Crystal record: CsLi2LaI6 (R3)

CsLi2LaI6 was built from KNa2LaI6 (R3) by replacing K by Cs, then replacing Na by Li.

Method
We optimised the atoms and lattice with plane-wave r2SCAN in our DFT code, keeping the symmetry. We then ran the hybrid HSE06 (our DFT code) on the result. For comparison we relaxed it with PBEsol (our DFT code).

Computing times, on virtual CPUs of a shared AMD EPYC server
Method | k-points | One run
r2SCAN (our DFT code) | 4×4×4 | 72 s on 1 CPU
PBEsol (our DFT code) | 4×4×4 | 39 s on 1 CPU
TASK (GPAW) | 4×4×4 | not given
rSCAN (GPAW) | 4×4×4 | not given
LC-ωPBE (VASP) | 2×2×2 | not given
HSE06 (our DFT code) | 2×2×2 | 53 s on 1 CPU
One run is the wall time to compute the 10-atom cell from scratch, at fixed geometry with those k-points, plus any analysis of its bands, orbitals and charges, which differs between methods.

Spin-orbit coupling is left out of the properties listed below, though the crystal holds I. The formation energy's elemental references include the I2 molecule.

Structure
The crystal is trigonal, R3 (No. 146, hexagonal axes), with a = 8.102 Å, c = 21.741 Å. Its sites are Li 3a (0, 0, 0.1939), 3a (0, 0, 0.7042); Cs 3a (0, 0, 0.9714); I 9b (0.3384, 0.0274, 0.1123), 9b (0.2191, 0.3360, 0.2751); La 3a (0, 0, 0.5098). Cs has 6 I at 3.69 to 4.04 Å; Li has 6 I at 2.97 to 3.18 Å; La has 6 I at 3.19 to 3.22 Å.

Stability
At 0 K, r2SCAN finds no imaginary vibration at the zone centre, though PBEsol finds a vibration that is very soft or unstable.

Properties
Property | r2SCAN | HSE06 | PBEsol
Band gap (eV) | 3.31 | 4.28 | 2.88
Formation energy (eV/atom) | −1.726 | n/a | −1.561
Volume per atom (Å³) | 41.20 | n/a | 38.41
Mean static permittivity | 13.1 | n/a | n/a
Bulk modulus (GPa) | n/a | n/a | 13
Long-wavelength refractive index | 1.89 | n/a | 2.03

In r2SCAN the valence edge is mainly I p; the conduction edge is mainly La f. LC-ωPBE typically makes a semiconductor's gap 4.5 eV too wide. The hybrid LC-ωPBE in the program VASP disagrees on the band gap, giving 9.27 eV.